Relaxed structures from a DFT study of Nb on Ga's site in Ga2O3 (C2/m); octahedral Ga site

They can include metastable forms, forms that only their symmetry keeps from distorting, and reference structures, such as a clean host or a free molecule. Many lattices were held, and may come from another functional.

A supercell with the defect (35 Ga, 1 Nb and 54 O atoms, charge +2), relaxed in r2SCAN:
90
Lattice="0 9.1397 0 7.5287 4.5699 -5.651 -10.8849 0 -5.6579" pbc="T T T"
O -3.666 6.114 -9.936
O -3.64 9.141 -9.932
O -3.666 12.168 -9.937
Ga -2.75 4.571 -9.613
Ga -2.649 7.62 -9.643
Ga -2.649 10.662 -9.643
O -5.917 4.572 -9.117
O -5.938 7.624 -9.105
O 0.216 9.141 -9.103
O -5.938 10.659 -9.105
O 0.259 6.081 -9.047
O 0.258 12.201 -9.046
O -2.166 4.571 -7.87
O -2.159 7.606 -7.869
O -2.159 10.675 -7.87
Ga -5.436 4.571 -7.354
Ga -5.418 7.62 -7.355
Ga -5.417 10.662 -7.355
Ga 0.677 9.141 -7.316
Ga 0.718 6.112 -7.187
Ga 0.718 12.17 -7.187
O 1.698 4.571 -7.078
O -4.453 3.05 -7.027
O -4.453 6.094 -7.027
O 1.694 7.632 -7.044
O -4.439 9.141 -7.012
O 1.694 10.65 -7.044
Ga -8.705 1.55 -6.753
Ga -8.705 7.588 -6.755
Ga -2.54 3.05 -6.7
Ga -8.685 4.569 -6.734
Ga 3.619 4.57 -6.69
Ga -2.54 6.092 -6.699
Ga 3.607 7.628 -6.694
Ga -2.516 9.141 -6.719
Ga 3.607 10.653 -6.694
O -6.768 1.484 -6.008
O -0.662 3.052 -5.98
O -6.779 4.571 -6.034
O 5.491 4.571 -6.006
O -0.661 6.089 -5.98
O 5.485 7.621 -6.003
O -6.769 7.657 -6.007
O -0.645 9.141 -6.004
O 5.485 10.66 -6.003
O -8.808 3.015 -5.293
O -2.722 4.571 -5.296
O -8.808 6.126 -5.294
O 3.419 6.092 -5.309
O -2.698 7.618 -5.31
O 3.428 9.141 -5.298
O -2.699 10.662 -5.31
O 3.419 12.189 -5.309
O -8.85 9.141 -5.235
Ga -6.936 3.115 -4.652
Ga -6.936 6.027 -4.653
Ga -0.843 4.571 -4.563
Ga 5.306 6.102 -4.615
Ga -0.81 7.623 -4.586
Ga 5.324 9.141 -4.611
Ga -0.811 10.658 -4.586
Ga 5.306 12.18 -4.614
Nb -6.957 9.14 -4.514
O -5.058 3.03 -4.276
O 1.087 4.569 -4.289
O -5.058 6.111 -4.276
O 1.1 7.615 -4.265
O -5.015 9.14 -4.275
O 1.1 10.664 -4.266
Ga -3.97 1.564 -3.976
Ga 2.094 3.051 -3.991
Ga -4.058 4.571 -3.987
Ga 2.094 6.088 -3.992
Ga -3.969 7.577 -3.977
Ga 2.101 9.14 -3.984
O -1.194 3.039 -3.43
O -1.194 6.103 -3.43
O -1.19 9.141 -3.439
O -3.579 1.523 -2.203
O 2.584 3.053 -2.214
O -3.58 4.57 -2.218
O 2.585 6.085 -2.215
O -3.578 7.617 -2.203
O 2.549 9.139 -2.181
Ga -0.71 3.05 -1.658
Ga -0.71 6.091 -1.658
Ga -0.708 9.14 -1.665
O 0.29 1.526 -1.366
O 0.302 4.571 -1.372
O 0.29 7.616 -1.367

A supercell with the defect (63 Ga, 1 Nb and 96 O atoms, charge +2), relaxed in r2SCAN:
160
Lattice="0 -12.1863 0 10.8849 0 5.6579 -2.7817 -6.0931 11.3065" pbc="T T T"
O -0.306 -10.645 1.364
O -0.281 -7.618 1.37
O -0.281 -4.568 1.37
O -0.306 -1.541 1.364
Ga 0.604 -12.186 1.702
Ga 0.707 -9.136 1.671
Ga 0.706 -6.093 1.668
Ga 0.706 -3.05 1.671
O 3.568 -7.613 2.212
O 3.568 -4.574 2.212
O 3.624 -10.675 2.26
O 3.624 -1.511 2.261
O 1.199 -12.186 3.438
O 1.2 -9.152 3.442
O 1.187 -6.092 3.444
O 1.199 -3.033 3.441
Ga 4.038 -7.604 3.994
Ga 4.038 -4.582 3.994
Ga 4.075 -10.64 4.118
Ga 4.075 -1.545 4.118
O 5.052 -12.185 4.231
O 5.052 -9.12 4.266
O 5.044 -6.093 4.273
O 5.052 -3.065 4.266
Ga 0.804 -13.708 4.611
Ga 6.971 -12.186 4.631
Ga 0.804 -10.663 4.61
Ga 6.966 -9.124 4.621
Ga 0.821 -7.618 4.601
Ga 6.961 -6.093 4.61
Ga 0.821 -4.566 4.601
Ga 6.966 -3.061 4.621
O 2.694 -13.704 5.321
O 8.845 -12.186 5.303
O 2.694 -10.667 5.321
O 8.842 -9.139 5.302
O 2.707 -7.62 5.302
O 8.85 -6.093 5.302
O 2.708 -4.565 5.302
O 8.842 -3.047 5.302
O 0.644 -12.186 6.006
O 6.772 -10.664 6.009
O 0.651 -9.143 6.005
O 6.787 -7.613 6.01
O 0.655 -6.093 6.011
O 6.787 -4.573 6.009
O 0.652 -3.043 6.005
O 6.772 -1.522 6.009
Ga 2.519 -12.186 6.732
Ga 8.662 -10.654 6.708
Ga 2.529 -9.134 6.714
Ga 8.683 -7.612 6.709
Ga 2.541 -6.093 6.689
Ga 8.683 -4.574 6.709
Ga 2.529 -3.053 6.714
Ga 8.662 -1.532 6.708
O -1.691 -13.714 7.032
O 4.446 -12.186 7.009
O -1.691 -10.66 7.032
O 4.445 -9.142 7.029
O 4.445 -6.093 7.043
O 4.445 -3.044 7.029
O -1.672 -7.613 7.054
O -1.672 -4.574 7.054
Ga -0.686 -15.228 7.309
Ga 5.444 -13.708 7.335
Ga -0.702 -12.187 7.307
Ga 5.444 -10.664 7.335
Ga -0.686 -9.146 7.309
Ga 5.449 -7.618 7.315
Ga -0.669 -6.094 7.327
Ga 5.45 -4.569 7.316
O 2.174 -13.715 7.871
O 8.329 -12.186 7.86
O 2.174 -10.658 7.871
O 8.315 -9.134 7.864
O 2.166 -7.609 7.866
O 8.333 -6.093 7.868
O 2.166 -4.577 7.866
O 8.315 -3.052 7.864
O -0.203 -15.223 9.094
O 5.919 -13.706 9.106
O -0.21 -12.187 9.082
O 5.919 -10.667 9.105
O -0.203 -9.151 9.094
O 5.911 -7.62 9.096
O -0.231 -6.094 9.135
O 5.911 -4.566 9.096
Ga 2.67 -13.707 9.634
Ga 8.775 -12.186 9.646
Ga 2.67 -10.665 9.634
Ga 8.793 -9.14 9.64
Ga 2.69 -7.615 9.616
Ga 8.813 -6.093 9.642
Ga 2.69 -4.571 9.616
Ga 8.793 -3.046 9.64
O 9.789 -13.704 9.92
O 3.656 -12.186 9.931
O 9.789 -10.668 9.92
O 9.8 -7.623 9.934
O 9.8 -4.563 9.934
O 3.65 -15.233 9.951
O 3.65 -9.14 9.951
O 3.657 -6.093 9.969
Ga -0.604 -16.722 10.215
Ga -0.579 -13.693 10.234
Ga -0.58 -10.68 10.234
Ga -0.604 -7.652 10.215
Ga 5.589 -6.093 10.244
Ga 5.577 -15.229 10.258
Ga 5.567 -12.186 10.272
Ga 5.577 -9.143 10.258
O 1.319 -13.705 10.941
O 1.319 -10.667 10.94
O 1.337 -16.797 10.959
O 7.46 -15.236 10.956
O 7.448 -12.186 10.962
O 7.46 -9.137 10.956
O 1.337 -7.576 10.959
O 7.469 -6.093 10.95
O -0.704 -15.276 11.677
O 5.39 -13.716 11.669
O -0.735 -12.186 11.655
O 5.39 -10.657 11.669
O -0.704 -9.097 11.677
O 5.409 -7.613 11.656
O -0.745 -6.093 11.735
O 5.41 -4.574 11.656
Ga 1.172 -15.141 12.313
Ga 1.171 -9.231 12.313
Ga 7.311 -4.572 12.35
Ga 7.281 -13.712 12.364
Ga 1.142 -12.186 12.358
Ga 7.281 -10.662 12.364
Ga 7.31 -7.615 12.35
Nb 1.149 -6.093 12.448
O 3.052 -15.248 12.697
O 3.049 -12.186 12.68
O 3.051 -9.124 12.696
O 3.094 -6.093 12.696
Ga 4.141 -16.714 12.989
Ga 4.057 -13.702 12.978
Ga 4.057 -10.67 12.978
Ga 4.141 -7.658 12.989
O 6.919 -15.244 13.517
O 6.93 -12.187 13.524
O 6.919 -9.13 13.517
O 6.923 -6.094 13.512
O 4.522 -16.758 14.766
O 4.528 -13.71 14.751
O 4.528 -10.662 14.751
O 4.522 -7.614 14.766
Ga 7.389 -15.23 15.293
Ga 7.403 -12.187 15.3
Ga 7.389 -9.143 15.293
Ga 7.39 -6.094 15.289
O 8.389 -16.756 15.596
O 8.403 -13.716 15.588
O 8.403 -10.658 15.588
O 8.389 -7.617 15.596

A supercell with the defect (35 Ga, 1 Nb and 54 O atoms, charge +2), relaxed in HSE06:
90
Lattice="0 9.1259 0 7.529 4.563 -5.6313 -10.8985 0 -5.6559" pbc="T T T"
O -3.671 6.101 -9.921
O -3.644 9.126 -9.919
O -3.671 12.15 -9.922
Ga -2.765 4.563 -9.592
Ga -2.663 7.606 -9.627
Ga -2.663 10.645 -9.627
O -5.905 4.563 -9.098
O -5.925 7.612 -9.087
O 0.227 9.126 -9.078
O -5.925 10.641 -9.086
O 0.267 6.053 -9.029
O 0.266 12.199 -9.028
O -2.196 4.564 -7.852
O -2.187 7.594 -7.856
O -2.187 10.658 -7.856
Ga -5.435 4.563 -7.338
Ga -5.414 7.608 -7.341
Ga 0.681 9.126 -7.294
Ga -5.414 10.644 -7.341
Ga 0.718 6.098 -7.17
Ga 0.719 12.154 -7.169
O -4.463 3.044 -7.01
O 1.691 4.563 -7.043
O -4.463 6.083 -7.01
O 1.685 7.616 -7.022
O -4.446 9.126 -6.998
O 1.685 10.636 -7.022
Ga -8.72 1.551 -6.755
Ga -8.721 7.575 -6.755
Ga -2.547 3.043 -6.686
Ga -8.697 4.563 -6.734
Ga 3.618 4.563 -6.675
Ga -2.547 6.083 -6.686
Ga 3.604 7.615 -6.679
Ga -2.52 9.126 -6.708
Ga 3.604 10.637 -6.679
O -6.776 1.475 -6.008
O -0.667 3.045 -5.977
O -6.79 4.563 -6.035
O 5.491 4.563 -5.998
O -0.666 6.079 -5.976
O 5.484 7.61 -5.994
O -6.777 7.652 -6.007
O -0.651 9.126 -6
O 5.484 10.643 -5.994
O -8.813 3.008 -5.282
O -2.726 4.563 -5.274
O -8.813 6.118 -5.282
O 3.424 6.082 -5.284
O -2.703 7.605 -5.287
O 3.43 9.126 -5.274
O -2.704 10.646 -5.287
O 3.424 12.17 -5.285
O -8.853 9.125 -5.218
Ga -6.944 3.111 -4.648
Ga -6.944 6.015 -4.647
Ga 5.311 6.092 -4.597
Ga -0.812 7.61 -4.572
Ga 5.328 9.126 -4.594
Ga -0.813 10.642 -4.572
Ga 5.311 12.161 -4.596
Ga -0.843 4.563 -4.55
Nb -6.969 9.125 -4.526
O -5.067 3.026 -4.276
O 1.09 4.563 -4.279
O -5.067 6.099 -4.275
O 1.102 7.603 -4.259
O -5.032 9.126 -4.276
O 1.101 10.648 -4.258
Ga -3.99 1.559 -3.976
Ga 2.087 3.047 -3.988
Ga -4.072 4.563 -3.986
Ga 2.087 6.079 -3.988
Ga -3.99 7.567 -3.977
Ga 2.093 9.126 -3.979
O -1.172 3.035 -3.419
O -1.172 6.091 -3.419
O -1.167 9.126 -3.427
O -3.602 1.52 -2.208
O 2.568 3.049 -2.212
O -3.606 4.563 -2.22
O 2.568 6.077 -2.212
O -3.602 7.605 -2.208
O 2.53 9.126 -2.177
Ga -0.699 9.127 -1.657
Ga -0.702 3.046 -1.65
Ga -0.702 6.081 -1.65
O 0.29 1.524 -1.358
O 0.304 4.564 -1.362
O 0.29 7.603 -1.358

A supercell with the defect (35 Ga, 1 Nb and 54 O atoms, charge +2), relaxed in PBEsol:
90
Lattice="0 9.148 0 7.5225 4.574 -5.6366 -10.8866 0 -5.6577" pbc="T T T"
O -3.669 6.118 -9.923
O -3.641 9.148 -9.92
O -3.669 12.178 -9.923
Ga -2.758 4.574 -9.599
Ga -2.655 7.625 -9.629
Ga -2.655 10.67 -9.629
O -5.927 4.575 -9.107
O -5.948 7.631 -9.095
O 0.202 9.149 -9.089
O -5.947 10.667 -9.094
O 0.25 6.082 -9.032
O 0.249 12.214 -9.03
O -2.164 4.574 -7.859
O -2.153 7.611 -7.859
O -2.153 10.684 -7.859
Ga -5.432 4.575 -7.348
Ga -5.416 7.628 -7.349
Ga 0.675 9.148 -7.305
Ga -5.415 10.669 -7.348
Ga 0.716 6.116 -7.174
Ga 0.718 12.181 -7.173
O 1.695 4.575 -7.068
O -4.456 3.051 -7.019
O -4.457 6.099 -7.018
O 1.689 7.638 -7.035
O -4.439 9.148 -7.006
O 1.69 10.659 -7.035
Ga -8.705 1.55 -6.754
Ga -8.705 7.596 -6.755
Ga -2.542 3.051 -6.694
Ga -8.684 4.573 -6.736
Ga 3.616 4.573 -6.68
Ga -2.543 6.096 -6.694
Ga 3.603 7.633 -6.685
Ga -2.516 9.148 -6.715
Ga 3.604 10.661 -6.685
O -6.767 1.476 -6.004
O -0.665 3.054 -5.969
O -6.779 4.574 -6.031
O 5.489 4.574 -5.992
O -0.664 6.092 -5.969
O 5.483 7.628 -5.989
O -6.767 7.672 -6.002
O -0.646 9.148 -5.994
O 5.483 10.668 -5.989
O -8.806 3.015 -5.292
O -2.726 4.574 -5.29
O -8.806 6.134 -5.293
O 3.416 6.097 -5.299
O -2.701 7.624 -5.304
O 3.424 9.148 -5.288
O -2.702 10.671 -5.304
O 3.416 12.199 -5.299
O -8.851 9.148 -5.235
Ga -6.937 3.115 -4.647
Ga -0.845 4.575 -4.551
Ga -6.936 6.033 -4.647
Ga 5.303 6.107 -4.6
Ga -0.813 7.629 -4.575
Ga 5.321 9.149 -4.596
Ga -0.813 10.668 -4.575
Ga 5.303 12.19 -4.599
Nb -6.961 9.147 -4.513
O -5.06 3.031 -4.273
O 1.087 4.573 -4.281
O -5.06 6.115 -4.272
O 1.098 7.622 -4.257
O -5.02 9.147 -4.273
O 1.098 10.673 -4.257
Ga -3.976 1.562 -3.974
Ga 2.088 3.053 -3.984
Ga -4.063 4.573 -3.984
Ga 2.088 6.093 -3.984
Ga -3.975 7.585 -3.974
Ga 2.095 9.147 -3.977
O -1.201 3.042 -3.423
O -1.201 6.108 -3.423
O -1.197 9.149 -3.433
O -3.572 1.523 -2.204
O 2.592 3.055 -2.21
O -3.573 4.573 -2.218
O 2.592 6.091 -2.21
O -3.571 7.623 -2.204
O 2.555 9.147 -2.177
Ga -0.704 3.053 -1.655
Ga -0.705 6.097 -1.655
Ga -0.702 9.149 -1.663
O 0.291 1.527 -1.364
O 0.304 4.575 -1.369
O 0.291 7.623 -1.364
